Relaxed structures from a DFT study of interstitial As in Ga2O3 (R-3c)

They can include metastable forms and reference structures, such as a clean host or a free molecule. Learned potentials proposed many of the starting structures, and made any amorphous part.

A periodic cell (AsGa32O48, charge +3), relaxed in DD-RSH-CAM:
81
Lattice="-4.9855 -8.6352 0 -9.971 0 0 -4.9855 -2.8784 -8.9624" pbc="T T T"
Ga -7.479 -4.32 -8.938
Ga -14.999 -8.652 -8.632
Ga -9.937 -8.666 -8.631
Ga -12.457 -4.275 -8.631
O -13.963 -10.062 -7.863
O -11.75 -8.68 -7.893
O -14.108 -7.072 -7.892
O -9.235 -7.064 -7.861
O -11.536 -5.839 -7.895
O -14.192 -4.466 -7.86
O -8.976 -10.084 -7.829
O -16.705 -8.773 -7.829
O -6.585 -5.658 -7.769
O -9.08 -4.422 -7.766
O -6.766 -2.878 -7.764
O -11.709 -2.733 -7.829
Ga -7.504 -7.244 -7.04
Ga -4.932 -2.881 -7.039
Ga -9.997 -2.834 -7.04
Ga -12.464 -7.199 -6.796
Ga -17.45 -10.077 -6.41
Ga -12.49 -9.999 -6.426
Ga -14.874 -5.776 -6.425
Ga -10.026 -5.823 -6.424
Ga -7.479 -4.319 -6.325
O -8.271 -5.975 -5.73
O -5.651 -4.184 -5.731
O -8.515 -2.806 -5.729
O -15.721 -10.191 -5.594
O -10.752 -10.202 -5.629
O -13.227 -8.491 -5.552
O -8.246 -8.525 -5.593
O -15.919 -7.181 -5.63
O -10.965 -7.214 -5.551
O -13.2 -5.895 -5.55
O -10.722 -4.218 -5.631
O -13.426 -2.881 -5.593
Ga -9.984 -8.656 -4.76
Ga -14.966 -8.618 -4.761
Ga -12.442 -4.322 -4.76
Ga -7.499 -7.252 -4.238
Ga -4.928 -2.871 -4.237
Ga -10.008 -2.835 -4.237
Ga -12.464 -7.197 -4.047
As -7.479 -4.319 -3.911
O -6.483 -8.634 -3.39
O -9.21 -7.293 -3.359
O -4.034 -4.331 -3.359
O -11.712 -3.021 -3.39
O -9.191 -1.329 -3.359
O -4.24 -1.299 -3.389
O -11.482 -8.658 -3.315
O -14.219 -7.316 -3.313
O -11.691 -5.616 -3.313
O -6.757 -5.747 -3.21
O -9.075 -4.228 -3.209
O -6.602 -2.98 -3.21
Ga -2.493 -1.44 -2.678
Ga -9.966 -5.772 -2.457
Ga -4.975 -5.747 -2.457
Ga -7.494 -1.438 -2.457
Ga -14.95 -8.617 -1.95
Ga -9.994 -8.641 -1.949
Ga -12.45 -4.336 -1.949
O -8.235 -8.767 -1.176
O -3.252 -2.753 -1.176
O -10.951 -1.443 -1.176
O -13.217 -8.772 -1.107
O -10.727 -7.066 -1.107
O -13.45 -5.76 -1.105
O -5.758 -7.107 -1.037
O -8.486 -5.772 -1.034
O -5.717 -4.468 -1.036
O -10.75 -4.42 -1.039
O -8.235 -2.722 -1.036
O -5.929 -1.436 -1.036
Ga -7.478 -4.319 -0.576
Ga -7.515 -7.252 -0.302
Ga -12.464 -7.199 -0.298
Ga -4.923 -2.885 -0.3
Ga -10.001 -2.824 -0.3

A periodic cell (AsGa32O48, charge +2, net moment 1 μB), relaxed in DD-RSH-CAM:
81
Lattice="-4.9855 -8.6352 0 -9.971 0 0 -4.9855 -2.8784 -8.9624" pbc="T T T"
Ga -7.478 -4.32 -8.748
Ga -14.971 -8.689 -8.65
Ga -9.92 -8.622 -8.65
Ga -12.502 -4.282 -8.649
O -8.976 -10.061 -7.854
O -16.687 -8.785 -7.853
O -11.745 -8.63 -7.945
O -14.069 -7.101 -7.943
O -11.578 -5.857 -7.944
O -6.489 -5.74 -7.854
O -9.201 -4.463 -7.853
O -6.743 -2.75 -7.853
O -11.729 -2.744 -7.853
O -13.982 -10.101 -7.827
O -9.191 -7.06 -7.827
O -14.218 -4.43 -7.825
Ga -7.452 -7.224 -7.061
Ga -10.008 -2.89 -7.061
Ga -4.976 -2.844 -7.061
Ga -12.465 -7.199 -6.801
Ga -12.492 -10.046 -6.469
Ga -14.916 -5.752 -6.47
Ga -9.986 -5.799 -6.47
Ga -17.449 -10.077 -6.43
O -10.733 -10.156 -5.702
O -15.89 -7.219 -5.7
O -8.238 -5.95 -5.691
O -10.771 -4.224 -5.703
O -5.688 -4.164 -5.691
O -8.511 -2.848 -5.69
O -15.72 -10.206 -5.608
O -13.21 -8.523 -5.581
O -8.233 -8.517 -5.608
O -10.947 -7.183 -5.58
O -13.237 -5.894 -5.581
O -13.44 -2.876 -5.607
Ga -7.479 -4.321 -5.456
Ga -14.954 -8.631 -4.781
Ga -9.978 -8.639 -4.781
Ga -12.46 -4.326 -4.781
Ga -7.488 -7.283 -4.247
Ga -10.04 -2.829 -4.246
Ga -4.907 -2.845 -4.247
Ga -12.464 -7.198 -4.096
O -6.48 -8.661 -3.396
O -11.458 -8.606 -3.353
O -14.185 -7.363 -3.352
O -9.195 -7.298 -3.363
O -6.55 -5.847 -3.436
O -11.748 -5.623 -3.352
O -9.269 -4.359 -3.437
O -4.037 -4.316 -3.364
O -11.737 -3.01 -3.395
O -6.617 -2.751 -3.435
O -9.201 -1.34 -3.362
O -4.217 -1.281 -3.395
As -7.479 -4.32 -2.995
Ga -2.493 -1.44 -2.582
Ga -10.049 -5.805 -2.482
Ga -4.907 -5.802 -2.482
Ga -7.48 -1.351 -2.482
Ga -14.967 -8.637 -1.965
Ga -9.966 -8.647 -1.966
Ga -12.459 -4.311 -1.966
O -8.24 -8.795 -1.149
O -13.23 -8.746 -1.131
O -10.743 -7.092 -1.132
O -5.732 -7.086 -1.097
O -13.419 -5.762 -1.131
O -10.746 -4.453 -1.097
O -3.225 -2.745 -1.149
O -10.971 -1.424 -1.148
O -5.958 -1.425 -1.096
O -8.507 -5.849 -1.012
O -5.641 -4.448 -1.013
O -8.287 -2.667 -1.013
Ga -7.477 -4.321 -0.532
Ga -7.473 -7.281 -0.315
Ga -12.464 -7.199 -0.302
Ga -10.044 -2.846 -0.315
Ga -4.917 -2.835 -0.314

A periodic cell (AsGa32O48, charge +1), relaxed in DD-RSH-CAM:
81
Lattice="-4.9855 -8.6352 0 -9.971 0 0 -4.9855 -2.8784 -8.9624" pbc="T T T"
Ga -7.478 -4.32 -8.757
Ga -14.978 -8.652 -8.627
Ga -9.947 -8.649 -8.627
Ga -12.466 -4.293 -8.627
O -11.724 -8.733 -7.854
O -14.166 -7.067 -7.854
O -11.502 -5.789 -7.854
O -13.991 -10.076 -7.842
O -8.968 -10.076 -7.842
O -16.703 -8.784 -7.842
O -9.208 -7.08 -7.842
O -6.516 -5.729 -7.831
O -14.192 -4.435 -7.841
O -9.177 -4.446 -7.828
O -6.74 -2.78 -7.829
O -11.719 -2.73 -7.841
Ga -7.48 -7.225 -7.057
Ga -9.993 -2.865 -7.056
Ga -4.962 -2.869 -7.056
Ga -12.464 -7.198 -6.927
Ga -12.458 -10.016 -6.453
Ga -14.907 -5.794 -6.453
Ga -10.027 -5.785 -6.453
Ga -17.45 -10.077 -6.422
O -10.706 -10.169 -5.672
O -15.914 -7.235 -5.671
O -8.266 -5.974 -5.731
O -10.772 -4.194 -5.672
O -5.654 -4.177 -5.729
O -8.516 -2.811 -5.728
O -15.725 -10.199 -5.593
O -13.214 -8.503 -5.589
O -8.237 -8.525 -5.593
O -10.962 -7.196 -5.588
O -13.217 -5.901 -5.589
Ga -7.48 -4.32 -5.634
O -13.43 -2.874 -5.592
Ga -14.942 -8.637 -4.768
Ga -9.98 -8.625 -4.768
Ga -12.471 -4.333 -4.768
Ga -7.465 -7.303 -4.234
Ga -12.464 -7.198 -4.155
Ga -10.069 -2.839 -4.232
Ga -4.902 -2.816 -4.232
O -6.465 -8.693 -3.375
O -9.191 -7.286 -3.361
O -6.534 -5.958 -3.359
O -9.37 -4.319 -3.36
As -7.48 -4.321 -3.36
O -4.05 -4.319 -3.361
O -11.772 -3.008 -3.374
O -6.534 -2.681 -3.362
O -9.194 -1.349 -3.36
O -4.198 -1.252 -3.375
O -11.451 -8.581 -3.346
O -14.167 -7.383 -3.346
O -11.774 -5.628 -3.345
Ga -2.493 -1.441 -2.566
Ga -10.069 -5.8 -2.488
Ga -4.902 -5.823 -2.489
Ga -7.465 -1.337 -2.489
Ga -14.965 -8.65 -1.952
Ga -9.957 -8.638 -1.953
Ga -12.471 -4.306 -1.953
O -13.221 -8.753 -1.128
O -8.227 -8.776 -1.133
O -10.741 -7.08 -1.128
O -13.43 -5.766 -1.128
O -10.77 -4.45 -1.051
Ga -7.478 -4.32 -1.088
O -3.248 -2.743 -1.132
O -10.962 -1.445 -1.132
O -5.723 -7.11 -1.049
O -8.515 -5.829 -0.991
O -5.652 -4.465 -0.992
O -8.267 -2.668 -0.993
O -5.943 -1.406 -1.049
Ga -7.473 -7.26 -0.268
Ga -12.464 -7.199 -0.299
Ga -10.027 -2.856 -0.268
Ga -4.936 -2.846 -0.267

A periodic cell (AsGa32O48, net moment 1 μB), relaxed in DD-RSH-CAM:
81
Lattice="-4.9855 -8.6352 0 -9.971 0 0 -4.9855 -2.8784 -8.9624" pbc="T T T"
Ga -14.917 -8.601 -8.713
Ga -9.957 -8.626 -8.667
Ga -7.501 -4.289 -8.651
Ga -12.486 -4.271 -8.58
O -14.305 -4.487 -8.003
O -8.976 -10.079 -7.882
O -13.951 -10.043 -7.871
O -11.691 -8.746 -7.869
O -16.672 -8.59 -7.932
O -14.194 -7.066 -7.857
O -9.245 -7.023 -7.865
O -6.521 -5.718 -7.86
O -11.629 -2.642 -7.931
O -11.52 -5.725 -7.8
O -9.231 -4.42 -7.837
O -6.726 -2.738 -7.838
Ga -5.007 -2.906 -7.069
Ga -12.47 -7.229 -7.017
Ga -7.516 -7.057 -7.015
Ga -9.927 -2.843 -7.025
Ga -17.234 -9.768 -6.662
Ga -14.956 -5.759 -6.462
Ga -12.448 -10.087 -6.424
Ga -9.973 -5.751 -6.436
O -13.215 -3.707 -6.175
O -15.553 -10.143 -5.689
O -10.731 -10.162 -5.641
O -13.198 -8.569 -5.591
O -8.26 -8.302 -5.648
O -15.925 -7.177 -5.606
O -10.953 -7.189 -5.603
O -13.268 -6.111 -5.578
O -8.238 -5.811 -5.636
O -5.745 -4.194 -5.607
O -8.437 -2.887 -5.604
O -10.679 -4.216 -5.547
As -13.173 -2.339 -5.046
Ga -14.939 -8.615 -4.775
Ga -9.976 -8.608 -4.766
Ga -12.359 -4.694 -4.799
Ga -7.493 -4.318 -4.79
Ga -12.487 -7.34 -4.177
Ga -7.486 -7.183 -4.207
Ga -9.956 -2.877 -4.182
Ga -5.098 -2.995 -4.007
O -6.521 -8.642 -3.384
O -9.215 -7.28 -3.377
O -11.715 -5.724 -3.354
O -6.724 -5.627 -3.369
O -8.984 -4.321 -3.366
O -11.501 -8.673 -3.334
O -14.212 -7.376 -3.338
O -4 -4.445 -3.314
O -6.774 -3.012 -3.323
O -9.218 -1.321 -3.344
O -11.619 -3.004 -3.219
O -4.27 -1.184 -3.194
Ga -9.961 -5.752 -2.556
Ga -5.012 -5.814 -2.509
Ga -7.507 -1.445 -2.462
Ga -2.491 -1.402 -2.44
Ga -14.975 -8.653 -1.969
Ga -9.972 -8.618 -1.899
Ga -12.489 -4.304 -1.939
Ga -7.492 -4.33 -1.94
O -13.244 -8.776 -1.121
O -8.23 -8.734 -1.061
O -5.746 -7.076 -1.133
O -10.729 -7.044 -1.148
O -13.443 -5.764 -1.108
O -8.456 -5.758 -1.129
O -10.728 -4.449 -1.147
O -5.754 -4.44 -1.118
O -8.241 -2.772 -1.14
O -3.282 -2.746 -1.107
O -10.984 -1.412 -1.121
O -5.997 -1.428 -1.077
Ga -12.47 -7.215 -0.39
Ga -9.981 -2.872 -0.355
Ga -7.467 -7.171 -0.278
Ga -5.021 -2.865 -0.282

A periodic cell (AsGa32O48, charge -1), relaxed in DD-RSH-CAM:
81
Lattice="-4.9855 -8.6352 0 -9.971 0 0 -4.9855 -2.8784 -8.9624" pbc="T T T"
Ga -14.944 -8.604 -8.655
Ga -10.037 -8.503 -8.731
Ga -7.52 -4.328 -8.729
Ga -12.426 -4.244 -8.36
O -9.065 -9.942 -8.225
O -14.287 -4.494 -8.049
O -11.566 -2.615 -7.97
O -9.223 -7 -7.859
O -6.519 -5.71 -7.87
O -9.216 -4.428 -7.854
O -6.795 -2.728 -7.912
O -13.963 -10.034 -7.828
O -11.717 -8.732 -7.844
O -16.686 -8.623 -7.846
O -14.211 -7.053 -7.808
O -11.482 -5.77 -7.788
Ga -5.014 -2.802 -7.634
Ga -7.496 -7.055 -7.014
Ga -9.904 -2.867 -7.003
Ga -12.489 -7.217 -6.946
Ga -12.414 -10.063 -6.367
Ga -17.155 -9.722 -6.418
Ga -9.946 -5.772 -6.415
Ga -14.949 -5.741 -6.369
O -12.758 -3.972 -6.262
As -3.729 -2.592 -5.81
O -15.561 -10.171 -5.597
O -13.208 -8.564 -5.554
O -8.243 -8.324 -5.584
O -15.927 -7.218 -5.585
O -10.94 -7.17 -5.568
O -8.222 -5.857 -5.613
O -8.393 -2.868 -5.603
O -13.269 -6.132 -5.481
O -5.8 -4.344 -5.468
O -10.488 -4.228 -5.497
O -10.843 -10.019 -5.425
Ga -7.497 -4.333 -4.772
Ga -14.91 -8.61 -4.732
Ga -9.969 -8.577 -4.7
Ga -12.243 -4.595 -4.684
Ga -7.471 -7.178 -4.178
Ga -9.916 -2.882 -4.164
Ga -12.481 -7.317 -4.137
Ga -5.073 -2.945 -4.022
O -6.52 -8.669 -3.4
O -11.708 -3.042 -3.397
O -14.223 -7.381 -3.32
O -9.204 -7.302 -3.334
O -11.672 -5.722 -3.325
O -6.74 -5.648 -3.301
O -3.985 -4.377 -3.315
O -8.974 -4.335 -3.333
O -6.755 -3.013 -3.282
O -9.214 -1.331 -3.322
O -11.515 -8.621 -3.219
O -4.271 -1.256 -3.248
Ga -2.517 -1.442 -2.57
Ga -9.95 -5.766 -2.498
Ga -4.984 -5.791 -2.542
Ga -7.509 -1.453 -2.383
Ga -14.992 -8.643 -1.964
Ga -9.999 -8.636 -1.888
Ga -12.486 -4.284 -1.941
Ga -7.493 -4.323 -1.943
O -5.832 -7.075 -1.194
O -13.424 -5.714 -1.205
O -11 -1.443 -1.166
O -13.27 -8.773 -1.106
O -8.261 -8.745 -1.101
O -10.721 -7.016 -1.109
O -8.483 -5.735 -1.093
O -10.742 -4.425 -1.135
O -5.748 -4.417 -1.108
O -8.242 -2.805 -1.133
O -3.283 -2.729 -1.133
O -5.995 -1.429 -1.051
Ga -12.495 -7.176 -0.378
Ga -7.524 -7.175 -0.295
Ga -9.958 -2.885 -0.344
Ga -5.022 -2.832 -0.276

A periodic cell (AsGa32O48, charge -2, net moment 1 μB), relaxed in DD-RSH-CAM:
81
Lattice="-4.9855 -8.6352 0 -9.971 0 0 -4.9855 -2.8784 -8.9624" pbc="T T T"
Ga -14.951 -8.665 -8.662
Ga -9.95 -8.624 -8.649
Ga -12.45 -4.334 -8.64
Ga -7.316 -4.265 -8.345
O -11.76 -11.052 -8.119
O -11.679 -8.653 -7.86
O -6.452 -5.986 -7.942
O -8.989 -10.082 -7.805
O -14.066 -10.047 -7.781
O -16.692 -8.815 -7.833
O -14.127 -7.12 -7.834
O -9.198 -7.072 -7.845
O -11.432 -5.738 -7.832
O -14.175 -4.461 -7.842
O -9.148 -4.41 -7.773
O -11.719 -2.766 -7.817
Ga -7.498 -7.28 -6.987
Ga -12.395 -7.192 -6.99
Ga -10.003 -2.85 -6.985
Ga -5.023 -2.85 -7.026
Ga -12.476 -10.034 -6.566
Ga -14.877 -5.95 -6.578
O -6.488 -3.95 -6.596
Ga -17.469 -10.111 -6.382
Ga -10.027 -5.773 -6.443
O -10.758 -10.181 -5.619
O -8.268 -8.565 -5.58
O -13.213 -8.529 -5.588
O -16.01 -7.398 -5.612
O -10.919 -7.235 -5.608
O -8.347 -6.002 -5.625
O -13.061 -5.939 -5.61
O -10.73 -4.197 -5.577
O -13.419 -2.9 -5.594
O -8.574 -2.748 -5.58
O -15.762 -10.221 -5.546
Ga -7.803 -4.319 -5.033
Ga -14.936 -8.677 -4.754
Ga -9.976 -8.633 -4.777
As -5.638 -4.797 -4.787
Ga -12.463 -4.315 -4.696
Ga -12.435 -7.184 -4.192
Ga -7.459 -7.238 -4.12
Ga -10.007 -2.825 -4.144
Ga -5.029 -2.744 -4.049
O -9.232 -7.317 -3.378
O -11.631 -5.653 -3.37
O -8.983 -4.296 -3.394
O -6.469 -8.676 -3.303
O -11.471 -8.615 -3.34
O -14.151 -7.345 -3.347
O -11.654 -2.95 -3.284
O -9.215 -1.291 -3.305
O -4.209 -1.272 -3.324
O -3.775 -4.286 -3.153
O -6.706 -2.853 -3.114
O -6.857 -5.952 -2.879
Ga -4.931 -5.772 -2.478
Ga -9.943 -5.746 -2.542
Ga -7.487 -1.356 -2.459
Ga -2.485 -1.425 -2.396
Ga -7.425 -4.281 -2.001
Ga -14.939 -8.635 -1.934
Ga -9.973 -8.6 -1.937
Ga -12.427 -4.293 -1.83
O -8.25 -8.685 -1.217
O -13.2 -8.767 -1.094
O -10.739 -7.065 -1.107
O -5.584 -7.062 -1.078
O -8.518 -5.705 -1.063
O -10.687 -4.455 -1.14
O -5.686 -4.412 -1.101
O -8.238 -2.764 -1.059
O -13.382 -5.766 -1.043
O -3.195 -2.697 -1.04
O -10.927 -1.398 -1.021
O -5.917 -1.376 -1.018
Ga -7.42 -7.132 -0.548
Ga -9.962 -2.884 -0.328
Ga -4.919 -2.839 -0.283
Ga -12.444 -7.205 -0.243

A periodic cell (AsGa32O48, charge -3), relaxed in DD-RSH-CAM:
81
Lattice="-4.9855 -8.6352 0 -9.971 0 0 -4.9855 -2.8784 -8.9624" pbc="T T T"
Ga -14.953 -8.65 -8.607
Ga -9.983 -8.61 -8.633
Ga -12.458 -4.324 -8.634
Ga -7.352 -4.207 -8.428
O -11.816 -10.958 -8.231
O -6.479 -6 -7.954
O -9.206 -7.062 -7.855
O -9.004 -10.07 -7.815
O -16.712 -8.817 -7.83
O -11.678 -8.577 -7.818
O -14.176 -7.059 -7.773
O -11.44 -5.717 -7.821
O -14.189 -4.427 -7.83
O -9.17 -4.396 -7.786
O -11.738 -2.766 -7.798
O -14.144 -10.033 -7.703
Ga -5.09 -2.81 -7.065
Ga -7.51 -7.28 -6.986
Ga -12.444 -7.139 -6.96
Ga -10.022 -2.859 -6.952
Ga -12.509 -9.981 -6.663
O -6.519 -3.972 -6.728
Ga -14.987 -5.802 -6.576
Ga -17.477 -10.123 -6.37
Ga -10.03 -5.773 -6.43
O -10.793 -10.215 -5.663
O -8.305 -8.581 -5.592
O -13.221 -8.514 -5.596
O -16.066 -7.419 -5.591
O -10.915 -7.234 -5.592
O -8.34 -5.991 -5.644
O -13.036 -5.901 -5.573
O -10.714 -4.196 -5.566
O -13.433 -2.901 -5.581
O -8.543 -2.764 -5.576
O -15.767 -10.231 -5.526
Ga -7.636 -4.309 -5.194
Ga -14.936 -8.676 -4.764
Ga -10.01 -8.679 -4.793
Ga -12.428 -4.297 -4.666
As -5.589 -4.97 -4.547
Ga -12.413 -7.176 -4.192
Ga -7.494 -7.254 -4.126
Ga -9.919 -2.861 -4.132
Ga -4.977 -2.825 -4.063
O -11.473 -8.645 -3.356
O -9.277 -7.349 -3.393
O -11.606 -5.661 -3.351
O -8.955 -4.327 -3.361
O -4.215 -1.298 -3.357
O -6.451 -8.689 -3.306
O -14.096 -7.411 -3.328
O -11.557 -2.923 -3.268
O -9.177 -1.313 -3.302
O -3.655 -4.158 -3.143
O -6.682 -2.872 -3.108
O -7.063 -6.145 -2.678
Ga -9.928 -5.754 -2.516
Ga -4.871 -5.789 -2.469
Ga -7.463 -1.38 -2.459
Ga -2.475 -1.442 -2.446
Ga -14.895 -8.669 -1.954
Ga -9.988 -8.608 -1.965
Ga -7.445 -4.298 -2.036
Ga -12.392 -4.259 -1.795
O -8.252 -8.701 -1.273
O -13.175 -8.781 -1.08
O -10.748 -7.086 -1.102
O -5.48 -7.069 -1.093
O -13.36 -5.737 -1.057
O -10.687 -4.448 -1.114
O -5.69 -4.425 -1.108
O -8.578 -5.681 -0.962
O -8.233 -2.769 -1.04
O -3.188 -2.66 -1.022
O -10.913 -1.392 -1.014
O -5.911 -1.38 -1.021
Ga -7.366 -7.109 -0.842
Ga -9.96 -2.889 -0.306
Ga -4.926 -2.837 -0.278
Ga -12.446 -7.195 -0.244

A periodic cell (AsGa32O48, net moment 1 μB), relaxed in DD-RSH-CAM:
81
Lattice="-4.9855 -8.6352 0 -9.971 0 0 -4.9855 -2.8784 -8.9624" pbc="T T T"
Ga -7.478 -4.32 -8.748
Ga -14.977 -8.655 -8.626
Ga -9.946 -8.647 -8.627
Ga -12.469 -4.292 -8.627
O -11.72 -8.74 -7.853
O -14.175 -7.068 -7.854
O -11.502 -5.783 -7.856
O -13.987 -10.078 -7.843
O -8.969 -10.077 -7.844
O -16.702 -8.783 -7.841
O -9.212 -7.075 -7.841
O -6.514 -5.736 -7.831
O -14.194 -4.439 -7.841
O -9.185 -4.445 -7.83
O -6.736 -2.774 -7.827
O -11.721 -2.728 -7.841
Ga -7.484 -7.225 -7.058
Ga -9.992 -2.863 -7.056
Ga -4.959 -2.871 -7.057
Ga -12.464 -7.199 -6.935
Ga -14.908 -5.798 -6.45
Ga -10.029 -5.782 -6.45
Ga -17.449 -10.077 -6.422
Ga -12.454 -10.015 -6.45
O -10.701 -10.172 -5.667
O -15.917 -7.238 -5.666
O -8.267 -5.98 -5.724
O -10.774 -4.189 -5.669
O -5.646 -4.176 -5.723
O -8.519 -2.805 -5.719
O -15.726 -10.197 -5.593
O -13.215 -8.502 -5.589
O -8.24 -8.528 -5.592
O -10.963 -7.195 -5.587
O -13.216 -5.902 -5.589
Ga -7.478 -4.32 -5.643
O -13.428 -2.873 -5.591
Ga -14.942 -8.636 -4.768
Ga -9.982 -8.625 -4.769
Ga -12.471 -4.334 -4.769
Ga -7.467 -7.304 -4.236
Ga -12.464 -7.197 -4.159
Ga -10.067 -2.838 -4.233
Ga -4.902 -2.817 -4.233
O -6.468 -8.694 -3.378
O -9.193 -7.29 -3.36
O -6.534 -5.963 -3.358
O -9.372 -4.322 -3.363
As -7.478 -4.322 -3.359
O -4.048 -4.32 -3.363
O -11.77 -3.006 -3.374
O -6.532 -2.676 -3.361
O -9.197 -1.344 -3.359
O -4.198 -1.254 -3.375
O -11.454 -8.58 -3.347
O -14.166 -7.381 -3.344
O -11.773 -5.629 -3.345
Ga -2.493 -1.441 -2.563
Ga -10.068 -5.801 -2.487
Ga -4.902 -5.822 -2.487
Ga -7.466 -1.336 -2.487
Ga -14.966 -8.65 -1.952
Ga -9.955 -8.638 -1.952
Ga -12.47 -4.305 -1.952
O -13.221 -8.752 -1.129
O -8.225 -8.778 -1.133
O -10.743 -7.081 -1.13
O -5.718 -7.109 -1.053
O -13.426 -5.765 -1.128
O -10.769 -4.455 -1.055
Ga -7.478 -4.319 -1.079
O -3.247 -2.742 -1.134
O -10.961 -1.444 -1.131
O -5.946 -1.4 -1.053
O -8.518 -5.833 -0.995
O -5.646 -4.467 -1
O -8.271 -2.661 -1
Ga -7.469 -7.26 -0.271
Ga -12.464 -7.198 -0.298
Ga -10.029 -2.859 -0.271
Ga -4.938 -2.842 -0.271

A periodic cell (AsGa32O48, charge +4, atomic moments summing to 0.9 μB), relaxed in r2SCAN:
81
Lattice="-4.9855 -8.6352 0 -9.971 0 0 -4.9855 -2.8784 -8.9624" pbc="T T T"
Ga -14.948 -8.661 -8.686
Ga -9.95 -8.62 -8.686
Ga -12.486 -4.31 -8.686
O -8.978 -10.066 -7.904
O -16.686 -8.78 -7.905
O -11.72 -2.746 -7.903
O -13.976 -10.09 -7.801
O -11.691 -8.774 -7.839
O -14.212 -7.075 -7.838
O -9.2 -7.063 -7.801
O -6.529 -5.765 -7.829
O -11.482 -5.743 -7.839
O -14.208 -4.438 -7.802
O -9.201 -4.414 -7.832
O -6.697 -2.78 -7.83
Ga -7.454 -7.273 -7.046
Ga -12.461 -7.198 -7.03
Ga -7.478 -4.321 -6.956
Ga -10.044 -2.863 -7.044
Ga -4.931 -2.824 -7.044
Ga -17.448 -10.076 -6.653
Ga -12.458 -10.015 -6.408
Ga -14.903 -5.79 -6.408
Ga -10.025 -5.785 -6.41
O -8.207 -5.75 -5.665
O -5.876 -4.236 -5.664
O -8.353 -2.972 -5.666
O -10.719 -10.245 -5.624
O -13.218 -8.487 -5.614
O -15.971 -7.183 -5.624
O -10.969 -7.207 -5.614
O -13.199 -5.898 -5.615
O -10.696 -4.166 -5.624
O -15.808 -10.192 -5.545
O -8.197 -8.596 -5.545
O -13.387 -2.804 -5.546
Ga -14.927 -8.601 -4.817
Ga -10.013 -8.631 -4.818
Ga -12.446 -4.358 -4.817
Ga -7.478 -4.32 -4.44
Ga -12.46 -7.197 -4.176
Ga -7.453 -7.149 -4.175
Ga -9.939 -2.923 -4.175
Ga -5.035 -2.886 -4.174
Ga -2.489 -1.44 -3.931
O -11.481 -8.646 -3.386
O -6.471 -8.612 -3.423
O -14.205 -7.32 -3.385
O -9.202 -7.301 -3.432
O -11.697 -5.622 -3.384
O -4.028 -4.323 -3.429
O -11.696 -3.04 -3.424
O -9.197 -1.332 -3.43
O -4.259 -1.303 -3.424
O -6.724 -5.646 -3.281
O -9.003 -4.306 -3.28
O -6.703 -3.003 -3.281
Ga -9.976 -5.785 -2.53
Ga -4.958 -5.753 -2.53
Ga -7.494 -1.419 -2.53
Ga -9.987 -8.653 -2.03
Ga -14.959 -8.612 -2.028
Ga -12.44 -4.322 -2.027
Ga -7.478 -4.319 -1.779
O -13.244 -8.779 -1.163
O -8.203 -8.649 -1.24
O -10.7 -7.086 -1.161
O -13.441 -5.726 -1.162
O -3.368 -2.781 -1.236
O -10.861 -1.525 -1.239
O -5.741 -7.099 -1.117
O -8.476 -5.764 -1.086
O -5.728 -4.464 -1.086
O -10.751 -4.434 -1.119
O -8.227 -2.731 -1.086
O -5.939 -1.426 -1.119
As -2.489 -1.44 -0.553
Ga -12.462 -7.197 -0.444
Ga -7.451 -7.132 -0.256
Ga -9.925 -2.935 -0.256
Ga -5.056 -2.891 -0.257
